Relaxed structures: Mo4S2SeTe5

One point defect at a time was put into Mo4S2SeTe5: Te vacancy (site 4 of 5); Te vacancy (site 5 of 5). The perfect cell has 24 atoms. Its lattice was held, and the atoms relaxed.

A neutral Te vacancy (site 4 of 5) in Mo4S2SeTe5 (Pm), 24-atom cell, relaxed in rev-vdW-DF2 (VASP):
23
Lattice="-5.8979 -3.4107 -0.0044 5.8979 -3.4107 0.0044 0.0117 3.4107 13.6407" pbc="T T T"
Te -1.943 -5.116 1.695
Te -4.86 -3.418 1.734
Te 1.038 -3.403 1.738
Mo -1.005 -3.364 3.602
Mo -3.786 -1.705 3.601
Mo 2.038 -1.705 3.624
Mo -1.005 -0.047 3.602
S 4.019 -1.705 5.044
S -1.914 -1.705 5.079
Se 0.999 -3.45 5.197
Se 0.999 0.039 5.197
Te -3.956 -1.705 8.306
Te 1.934 -1.705 8.303
Te -1.004 -3.409 8.395
Te -1.004 -0.001 8.395
Mo 1.009 -3.411 10.232
Mo -2.045 -1.705 10.239
Mo 3.847 -1.705 10.233
Mo 1.009 0 10.232
S 1.932 -1.705 11.694
S 1.934 1.705 11.698
Te -1.007 0.009 12.084
Te 4.891 -0.009 12.088

A neutral Te vacancy (site 5 of 5) in Mo4S2SeTe5 (Pm), 24-atom cell, relaxed in rev-vdW-DF2 (VASP):
23
Lattice="-5.8979 -3.4107 -0.0044 5.8979 -3.4107 0.0044 0.0117 3.4107 13.6407" pbc="T T T"
Te -1.985 -5.126 1.641
Te -1.985 -1.695 1.641
Te -4.936 -3.411 1.676
Te 0.975 -3.411 1.687
Mo -1.028 -3.411 3.538
Mo -3.923 -1.708 3.552
Mo 1.975 -1.702 3.557
Mo -1.027 0 3.555
S -1.981 -1.71 5.011
S 3.917 -1.701 5.015
Se 0.96 -3.411 5.17
Se 0.962 0 5.179
Te -0.939 -3.411 8.404
Te -3.886 -1.681 8.378
Te 2.012 -1.729 8.383
Te -0.981 0 8.49
Mo 1.013 -3.411 10.282
Mo -1.973 -1.793 10.283
Mo 3.925 -1.618 10.288
Mo 1.075 0 10.291
S 1.99 -1.697 11.74
S 1.99 1.697 11.74
Te -0.951 0 12.098
